Relaxed structures: Pb4AsI5

One point defect at a time was put into Pb4AsI5: Pb-on-I antisite (site 1 of 3); Pb vacancy (next to 1 As and 5 I); As interstitial. The perfect cell has 30 atoms. Its lattice was held, and the atoms relaxed.

Pb4AsI5 (P-1), relaxed in r2SCAN:
{"group": "P-1", "cell": {"a": 4.533, "b": 9.103, "c": 10.295, "alpha": 103.27, "beta": 102.72, "gamma": 90.0}, "sites": [["As", "1a", 0, 0, 0], ["I", "1c", 0, 0.5, 0], ["I", "2i", 0.333, 0.6637, 0.6673], ["I", "2i", 0.3339, 0.1723, 0.6664], ["Pb", "2i", 0.1519, 0.0774, 0.3025], ["Pb", "2i", 0.4977, 0.7738, 0.9955]]}

Pb4AsI5 (P-1), relaxed in PBEsol:
{"group": "P-1", "cell": {"a": 4.458, "b": 8.937, "c": 10.095, "alpha": 103.49, "beta": 102.76, "gamma": 90.0}, "sites": [["As", "1a", 0, 0, 0], ["I", "1c", 0, 0.5, 0], ["I", "2i", 0.3299, 0.6594, 0.662], ["I", "2i", 0.3336, 0.1765, 0.6654], ["Pb", "2i", 0.1541, 0.0777, 0.3067], ["Pb", "2i", 0.4969, 0.7723, 0.994]]}

Pb4AsI5 (P-1), relaxed in r2SCAN+rVV10:
{"group": "P-1", "cell": {"a": 4.483, "b": 8.971, "c": 10.155, "alpha": 103.94, "beta": 102.75, "gamma": 90.0}, "sites": [["As", "1a", 0, 0, 0], ["I", "1c", 0, 0.5, 0], ["I", "2i", 0.3285, 0.657, 0.6586], ["I", "2i", 0.3344, 0.1788, 0.6674], ["Pb", "2i", 0.154, 0.0778, 0.3066], ["Pb", "2i", 0.4957, 0.7719, 0.9916]]}

A neutral Pb-on-I antisite (site 1 of 3) in Pb4AsI5 (P-1), 30-atom cell, spin-polarized, relaxed in r2SCAN:
{"group": "P-1", "cell": {"a": 10.17, "b": 10.295, "c": 12.848, "alpha": 89.59, "beta": 71.35, "gamma": 72.33}, "sites": [["As", "1d", 0.5, 0, 0], ["As", "2i", 0.1603, 0.9998, 0.3335], ["I", "2i", 0.0529, 0.3337, 0.11], ["I", "2i", 0.0642, 0.3348, 0.6116], ["I", "2i", 0.1636, 0.0015, 0.8376], ["I", "2i", 0.2733, 0.6668, 0.0525], ["I", "2i", 0.2819, 0.6663, 0.5543], ["I", "2i", 0.3904, 0.3355, 0.2806], ["I", "2i", 0.3914, 0.3345, 0.7759], ["Pb", "1f", 0.5, 0, 0.5], ["Pb", "2i", 0.0609, 0.304, 0.3575], ["Pb", "2i", 0.1616, 0.9952, 0.5623], ["Pb", "2i", 0.1778, 0.0047, 0.0864], ["Pb", "2i", 0.2644, 0.6953, 0.3068], ["Pb", "2i", 0.3989, 0.3006, 0.0246], ["Pb", "2i", 0.4745, 0.9953, 0.2528]]}

A neutral Pb-on-I antisite (site 1 of 3) in Pb4AsI5 (P-1), 30-atom cell, spin-polarized, relaxed in PBEsol:
{"group": "P-1", "cell": {"a": 9.987, "b": 10.095, "c": 12.624, "alpha": 89.47, "beta": 71.45, "gamma": 72.1}, "sites": [["As", "1d", 0.5, 0, 0], ["As", "2i", 0.1596, 0.9997, 0.332], ["I", "2i", 0.05, 0.3392, 0.1095], ["I", "2i", 0.0712, 0.3354, 0.6119], ["I", "2i", 0.1645, 0.002, 0.8346], ["I", "2i", 0.2702, 0.6655, 0.0499], ["I", "2i", 0.2861, 0.6616, 0.5533], ["I", "2i", 0.3903, 0.3404, 0.7757], ["I", "2i", 0.3931, 0.3356, 0.284], ["Pb", "1f", 0.5, 0, 0.5], ["Pb", "2i", 0.0606, 0.3078, 0.3582], ["Pb", "2i", 0.1609, 0.9935, 0.5649], ["Pb", "2i", 0.1764, 0.0064, 0.0873], ["Pb", "2i", 0.263, 0.6914, 0.3056], ["Pb", "2i", 0.3988, 0.3044, 0.026], ["Pb", "2i", 0.4763, 0.9929, 0.2517]]}

A neutral Pb-on-I antisite (site 1 of 3) in Pb4AsI5 (P-1), 30-atom cell, spin-polarized, relaxed in r2SCAN+rVV10:
{"group": "P-1", "cell": {"a": 10.029, "b": 10.155, "c": 12.684, "alpha": 89.18, "beta": 71.53, "gamma": 71.69}, "sites": [["As", "1d", 0.5, 0, 0], ["As", "2i", 0.16, 0.9999, 0.3336], ["I", "2i", 0.0474, 0.3424, 0.1098], ["I", "2i", 0.0691, 0.3335, 0.614], ["I", "2i", 0.1642, 0.0021, 0.8362], ["I", "2i", 0.2686, 0.6677, 0.0507], ["I", "2i", 0.2861, 0.6575, 0.5555], ["I", "2i", 0.3855, 0.3437, 0.7763], ["I", "2i", 0.3965, 0.3339, 0.2829], ["Pb", "1f", 0.5, 0, 0.5], ["Pb", "2i", 0.0614, 0.3079, 0.3584], ["Pb", "2i", 0.1627, 0.9906, 0.5648], ["Pb", "2i", 0.1761, 0.0089, 0.0889], ["Pb", "2i", 0.2653, 0.6917, 0.3065], ["Pb", "2i", 0.3981, 0.305, 0.0257], ["Pb", "2i", 0.4796, 0.9906, 0.2517]]}

A neutral Pb vacancy (next to 1 As and 5 I) in Pb4AsI5 (P-1), 30-atom cell, spin-polarized, relaxed in r2SCAN:
29
Lattice="2.1267 4.5331 -8.8514 -10.0421 -2.2665 0.0169 -2.1267 9.0662 8.8514" pbc="T T T"
I -5.333 4.481 -5.931
I -8.971 2.296 -4.436
I -2.618 2.306 -2.998
I -2.553 6.787 -2.959
Pb -9.573 -0.073 -1.896
Pb -9.56 4.571 -1.894
Pb -9.5 9.11 -1.89
I -6.32 4.527 -1.52
I -6.342 9.056 -1.496
I -6.417 -0.125 -1.41
Pb -3.061 -0.021 -0.727
Pb -2.952 4.515 -0.732
Pb -3.002 9.126 -0.695
As -0.194 0.013 -0.036
As -10.032 2.264 0.01
As -0.006 9.073 0.007
Pb -7.027 2.143 0.728
Pb -7.061 6.929 0.761
I -3.744 2.257 1.523
I -3.699 6.808 1.527
I -3.683 11.343 1.482
Pb -10.342 -0.049 2.007
Pb -10.408 4.516 1.99
Pb -10.428 9.138 2.007
I -7.461 9.154 2.87
I -7.451 4.512 2.99
I -1.142 4.536 4.417
I -1.091 9.051 4.432
I -4.688 6.815 5.874

A neutral Pb vacancy (next to 1 As and 5 I) in Pb4AsI5 (P-1), 30-atom cell, spin-polarized, relaxed in PBEsol:
29
Lattice="2.1044 4.4583 -8.6856 -9.846 -2.2292 0.0384 -2.1044 8.9166 8.6856" pbc="T T T"
I -5.166 4.398 -5.774
I -8.791 2.211 -4.287
I -2.591 2.273 -2.972
I -2.542 6.679 -2.928
Pb 0.454 2.196 -1.874
Pb -9.378 4.468 -1.884
Pb -9.328 8.955 -1.863
I -6.169 4.445 -1.504
I -6.18 8.893 -1.505
I -6.285 -0.141 -1.373
Pb -3.01 -0.008 -0.707
Pb -2.924 4.439 -0.705
Pb -2.979 8.976 -0.68
As -0.174 0.011 -0.024
As -9.841 2.224 0.046
As -0.008 8.926 -0.001
Pb -6.89 2.115 0.742
Pb -6.916 6.797 0.743
I -3.676 2.221 1.542
I -3.638 6.686 1.537
I -3.626 11.163 1.494
Pb -10.157 -0.035 2.022
Pb -10.217 4.479 2.009
Pb -10.225 8.954 1.992
I -7.265 9.027 2.82
I -7.262 4.445 2.977
I -1.115 4.46 4.339
I -1.06 8.936 4.333
I -4.647 6.701 5.734

A neutral Pb vacancy (next to 1 As and 5 I) in Pb4AsI5 (P-1), 30-atom cell, spin-polarized, relaxed in r2SCAN+rVV10:
29
Lattice="2.1496 4.4831 -8.7101 -9.9038 -2.2415 0.0759 -2.1496 8.9661 8.7101" pbc="T T T"
I -5.142 4.425 -5.737
I 1.072 4.506 -4.355
I -2.628 2.277 -2.996
I -2.571 6.715 -2.956
Pb 0.447 2.18 -1.91
Pb 0.456 6.756 -1.91
Pb -9.392 9.004 -1.814
I -6.22 4.482 -1.501
I -6.243 8.968 -1.474
I -6.314 -0.149 -1.373
Pb -3.022 -0.017 -0.703
Pb -2.936 4.464 -0.715
Pb -2.997 9.028 -0.676
As -0.159 0.008 -0.028
As -0.008 8.975 0.011
As -9.887 2.236 0.073
Pb -6.904 2.121 0.767
Pb -6.944 6.854 0.808
I -3.677 11.221 1.513
I -3.674 2.237 1.573
I -3.648 6.729 1.569
Pb -10.171 -0.043 2.048
Pb -10.248 4.466 2.033
Pb -10.289 9.027 2.048
I -7.32 9.069 2.921
I -7.291 4.464 3.042
I -1.16 4.485 4.339
I -1.109 8.949 4.348
I -4.722 6.744 5.736

A neutral As interstitial in Pb4AsI5 (P-1), 30-atom cell, relaxed in r2SCAN:
{"group": "P-1", "cell": {"a": 10.17, "b": 10.295, "c": 12.848, "alpha": 89.59, "beta": 71.35, "gamma": 72.33}, "sites": [["As", "2i", 0.099, 0.4235, 0.435], ["As", "2i", 0.3476, 0.4873, 0.1599], ["I", "1c", 0, 0.5, 0], ["I", "2i", 0.0974, 0.1842, 0.7188], ["I", "2i", 0.1186, 0.1438, 0.208], ["I", "2i", 0.2146, 0.8335, 0.9513], ["I", "2i", 0.2334, 0.7868, 0.4521], ["I", "2i", 0.3062, 0.4763, 0.6623], ["I", "2i", 0.432, 0.1705, 0.8845], ["I", "2i", 0.468, 0.1271, 0.3758], ["Pb", "2i", 0.0347, 0.4862, 0.2369], ["Pb", "2i", 0.1208, 0.1472, 0.464], ["Pb", "2i", 0.2404, 0.7896, 0.1957], ["Pb", "2i", 0.352, 0.5057, 0.9311], ["Pb", "2i", 0.3766, 0.4599, 0.3931], ["Pb", "2i", 0.4463, 0.1822, 0.1336]]}

A neutral As interstitial in Pb4AsI5 (P-1), 30-atom cell, relaxed in PBEsol:
31
Lattice="2.1044 4.4583 -8.6856 -9.846 -2.2292 0.0384 -2.1044 8.9166 8.6856" pbc="T T T"
Pb -7.821 4.131 -6.204
I -4.659 4.386 -5.713
I 0.63 4.286 -4.128
I -3.083 6.76 -2.934
I -2.516 2.242 -2.702
Pb 0.079 7.015 -2.444
Pb -9.254 -0.23 -1.927
Pb 0.385 11.204 -1.898
I -6.682 4.335 -1.721
I -5.967 -0.129 -1.559
I -6.203 8.96 -1.632
Pb -3.002 8.996 -0.662
Pb -3.386 4.484 -0.626
Pb -2.754 0.027 -0.472
As -0.72 5.295 -0.345
As -0.106 8.98 -0.107
As -9.74 11.083 0.145
As -9.127 1.393 0.382
Pb -7.093 6.66 0.511
Pb -6.461 2.204 0.665
Pb -6.845 11.067 0.7
I -3.877 6.817 1.597
I -3.643 11.102 1.671
I -3.165 2.353 1.759
Pb -10.231 8.858 1.936
Pb -0.59 6.917 1.965
I -7.329 4.445 2.741
I -7.218 8.792 2.92
I -10.477 2.401 4.166
I -10.895 6.687 4.381
I -4.732 6.813 5.804

A neutral As interstitial in Pb4AsI5 (P-1), 30-atom cell, relaxed in r2SCAN+rVV10:
{"group": "P-1", "cell": {"a": 10.029, "b": 10.155, "c": 12.684, "alpha": 89.18, "beta": 71.53, "gamma": 71.69}, "sites": [["As", "2i", 0.1017, 0.9197, 0.4372], ["As", "2i", 0.349, 0.9881, 0.1611], ["I", "1a", 0, 0, 0], ["I", "2i", 0.0988, 0.6722, 0.7188], ["I", "2i", 0.1097, 0.6493, 0.2051], ["I", "2i", 0.2116, 0.3418, 0.9509], ["I", "2i", 0.245, 0.2786, 0.4553], ["I", "2i", 0.31, 0.9617, 0.6638], ["I", "2i", 0.423, 0.6721, 0.8852], ["I", "2i", 0.467, 0.6131, 0.3769], ["Pb", "2i", 0.0352, 0.9918, 0.2386], ["Pb", "2i", 0.1131, 0.6422, 0.4636], ["Pb", "2i", 0.2445, 0.2928, 0.1973], ["Pb", "2i", 0.3476, 0.0102, 0.9312], ["Pb", "2i", 0.3865, 0.9473, 0.3927], ["Pb", "2i", 0.4437, 0.6793, 0.1338]]}
